Relaxed structures: Mg3Hg2ZnTe6

In Mg3Hg2ZnTe6, one Te atom in 18 (next to 4 Hg) was replaced by As or Se. All runs used one cell of 36 atoms, in which the atoms and the lattice relaxed.

As substituting for Te (next to 4 Hg) in Mg3Hg2ZnTe6 (P3m1), 1 in 18, spin-polarized, relaxed in r2SCAN (VASP):
{"group": "P31m", "cell": {"a": 7.836, "c": 22.318}, "sites": [["As", "1a", 0, 0, 0.4575], ["Hg", "1a", 0, 0, 0.3433], ["Hg", "2b", "1/3", "2/3", 0.3321], ["Hg", "3c", 0, 0.3077, 0.4991], ["Mg", "1a", 0, 0, 0.8378], ["Mg", "2b", "1/3", "2/3", 0.8377], ["Mg", "3c", 0, 0.6674, 0.1604], ["Mg", "3c", 0, 0.6679, 0.6694], ["Te", "1a", 0, 0, 0.9636], ["Te", "2b", "1/3", "2/3", 0.458], ["Te", "2b", "1/3", "2/3", 0.9634], ["Te", "3c", 0, 0.3339, 0.1185], ["Te", "3c", 0, 0.3341, 0.6276], ["Te", "3c", 0, 0.6667, 0.7951], ["Te", "3c", 0, 0.6724, 0.2858], ["Zn", "3c", 0, 0.3336, 0.9993]]}

As substituting for Te (next to 4 Hg) in Mg3Hg2ZnTe6 (P3m1), 1 in 18, spin-polarized, relaxed in PBEsol (VASP):
{"group": "P31m", "cell": {"a": 7.789, "c": 22.199}, "sites": [["As", "1a", 0, 0, 0.4574], ["Hg", "1a", 0, 0, 0.3428], ["Hg", "2b", "1/3", "2/3", 0.3323], ["Hg", "3c", 0, 0.3094, 0.4983], ["Mg", "1a", 0, 0, 0.8383], ["Mg", "2b", "1/3", "2/3", 0.8382], ["Mg", "3c", 0, 0.6673, 0.1612], ["Mg", "3c", 0, 0.6682, 0.6689], ["Te", "1a", 0, 0, 0.9645], ["Te", "2b", "1/3", "2/3", 0.4579], ["Te", "2b", "1/3", "2/3", 0.9643], ["Te", "3c", 0, 0.3338, 0.1183], ["Te", "3c", 0, 0.3344, 0.6261], ["Te", "3c", 0, 0.6667, 0.7949], ["Te", "3c", 0, 0.6723, 0.2869], ["Zn", "3c", 0, 0.3335, 0.9994]]}

Se substituting for Te (next to 4 Hg) in Mg3Hg2ZnTe6 (P3m1), 1 in 18, relaxed in r2SCAN (VASP):
{"group": "P31m", "cell": {"a": 7.863, "c": 22.265}, "sites": [["Hg", "1a", 0, 0, 0.3391], ["Hg", "2b", "1/3", "2/3", 0.3296], ["Hg", "3c", 0, 0.3237, 0.5002], ["Mg", "1a", 0, 0, 0.838], ["Mg", "2b", "1/3", "2/3", 0.8379], ["Mg", "3c", 0, 0.6658, 0.6696], ["Mg", "3c", 0, 0.6685, 0.1605], ["Se", "1a", 0, 0, 0.4589], ["Te", "1a", 0, 0, 0.964], ["Te", "2b", "1/3", "2/3", 0.4564], ["Te", "2b", "1/3", "2/3", 0.9637], ["Te", "3c", 0, 0.3317, 0.6281], ["Te", "3c", 0, 0.3347, 0.1189], ["Te", "3c", 0, 0.6665, 0.7954], ["Te", "3c", 0, 0.6721, 0.2861], ["Zn", "3c", 0, 0.3341, 0.9995]]}

Se substituting for Te (next to 4 Hg) in Mg3Hg2ZnTe6 (P3m1), 1 in 18, relaxed in PBEsol (VASP):
{"group": "P31m", "cell": {"a": 7.816, "c": 22.151}, "sites": [["Hg", "1a", 0, 0, 0.3388], ["Hg", "2b", "1/3", "2/3", 0.33], ["Hg", "3c", 0, 0.3232, 0.4994], ["Mg", "1a", 0, 0, 0.8383], ["Mg", "2b", "1/3", "2/3", 0.8384], ["Mg", "3c", 0, 0.6656, 0.6691], ["Mg", "3c", 0, 0.6685, 0.1611], ["Se", "1a", 0, 0, 0.4585], ["Te", "1a", 0, 0, 0.9647], ["Te", "2b", "1/3", "2/3", 0.4563], ["Te", "2b", "1/3", "2/3", 0.9646], ["Te", "3c", 0, 0.3316, 0.6269], ["Te", "3c", 0, 0.3347, 0.1187], ["Te", "3c", 0, 0.6664, 0.7952], ["Te", "3c", 0, 0.6718, 0.2871], ["Zn", "3c", 0, 0.3336, 0.9995]]}
